Relaxed structures: MoRu3

In MoRu3, every Mo atom was replaced by Ti, Nb or Ta. Each began in the structure of MoRu3, and the atoms and the lattice relaxed within its symmetry.

MoRu3 (P63/mmc), relaxed in AM05 (VASP):
{"group": "P6_3/mmc", "cell": {"a": 5.412, "c": 4.297}, "sites": [["Mo", "2d", "1/3", "2/3", 0.75], ["Ru", "6h", 0.1662, 0.3325, 0.25]]}

MoRu3 (P63/mmc), relaxed in vdW-DF3-opt1 (Quantum ESPRESSO):
{"group": "P6_3/mmc", "cell": {"a": 5.451, "c": 4.323}, "sites": [["Mo", "2d", "1/3", "2/3", 0.75], ["Ru", "6h", 0.1665, 0.333, 0.25]]}

TiRu3 (P63/mmc), relaxed in PBEsol (our DFT code):
{"group": "P6_3/mmc", "cell": {"a": 5.462, "c": 4.264}, "sites": [["Ru", "6h", 0.168, 0.336, 0.25], ["Ti", "2d", "1/3", "2/3", 0.75]]}

TiRu3 (P63/mmc), relaxed in AM05 (VASP):
{"group": "P6_3/mmc", "cell": {"a": 5.446, "c": 4.252}, "sites": [["Ru", "6h", 0.1678, 0.3356, 0.25], ["Ti", "2d", "1/3", "2/3", 0.75]]}

TiRu3 (P63/mmc), relaxed in vdW-DF3-opt1 (Quantum ESPRESSO):
{"group": "P6_3/mmc", "cell": {"a": 5.48, "c": 4.271}, "sites": [["Ru", "6h", 0.1682, 0.3364, 0.25], ["Ti", "2d", "1/3", "2/3", 0.75]]}

TiRu3 (P63/mmc), relaxed in HSE06 (our DFT code):
{"group": "P6_3/mmc", "cell": {"a": 5.48, "c": 4.231}, "sites": [["Ru", "6h", 0.1682, 0.3365, 0.25], ["Ti", "2d", "1/3", "2/3", 0.75]]}

TiRu3 (P63/mmc), relaxed in HISS (our DFT code):
{"group": "P6_3/mmc", "cell": {"a": 5.486, "c": 4.183}, "sites": [["Ru", "6h", 0.1685, 0.3371, 0.25], ["Ti", "2d", "1/3", "2/3", 0.75]]}

NbRu3 (P63/mmc), relaxed in PBEsol (our DFT code):
{"group": "P6_3/mmc", "cell": {"a": 5.514, "c": 4.342}, "sites": [["Nb", "2d", "1/3", "2/3", 0.75], ["Ru", "6h", 0.1656, 0.3312, 0.25]]}

TaRu3 (P63/mmc), relaxed in PBEsol (our DFT code):
{"group": "P6_3/mmc", "cell": {"a": 5.524, "c": 4.338}, "sites": [["Ru", "6h", 0.166, 0.332, 0.25], ["Ta", "2d", "1/3", "2/3", 0.75]]}

TaRu3 (P63/mmc), relaxed in HISS (our DFT code):
{"group": "P6_3/mmc", "cell": {"a": 5.517, "c": 4.305}, "sites": [["Ru", "6h", 0.1664, 0.3327, 0.25], ["Ta", "2d", "1/3", "2/3", 0.75]]}

TiRu3 (P63/mmc), held on the lattice of MoRu3, relaxed in PBEsol (our DFT code):
{"group": "P6_3/mmc", "cell": {"a": 5.433, "c": 4.311}, "sites": [["Ru", "6h", 0.1678, 0.3356, 0.25], ["Ti", "2d", "1/3", "2/3", 0.75]]}

TiRu3 (P63/mmc), held on the lattice of MoRu3, relaxed in r2SCAN (our DFT code):
{"group": "P6_3/mmc", "cell": {"a": 5.46, "c": 4.328}, "sites": [["Ru", "6h", 0.1679, 0.3358, 0.25], ["Ti", "2d", "1/3", "2/3", 0.75]]}

TiRu3 (P63/mmc), held on the lattice of MoRu3, relaxed in HSE06 (our DFT code):
{"group": "P6_3/mmc", "cell": {"a": 5.428, "c": 4.293}, "sites": [["Ru", "6h", 0.1678, 0.3356, 0.25], ["Ti", "2d", "1/3", "2/3", 0.75]]}

TiRu3 (P63/mmc), held on the lattice of MoRu3, relaxed in HISS (our DFT code):
{"group": "P6_3/mmc", "cell": {"a": 5.408, "c": 4.276}, "sites": [["Ru", "6h", 0.1681, 0.3362, 0.25], ["Ti", "2d", "1/3", "2/3", 0.75]]}
